Relaxed structures: Cd2ZnTe3

In Cd2ZnTe3, every Te atom was replaced by S or Se. Each began in the structure of Cd2ZnTe3, and the atoms and the lattice relaxed within its symmetry.

Cd2ZnTe3 (I-4m2), relaxed in LDA (SIESTA):
{"group": "I-4m2", "cell": {"a": 4.409, "c": 18.913}, "sites": [["Cd", "4e", 0, 0, 0.3372], ["Te", "2d", 0, 0.5, 0.75], ["Te", "4f", 0, 0.5, 0.0748], ["Zn", "2a", 0, 0, 0]]}
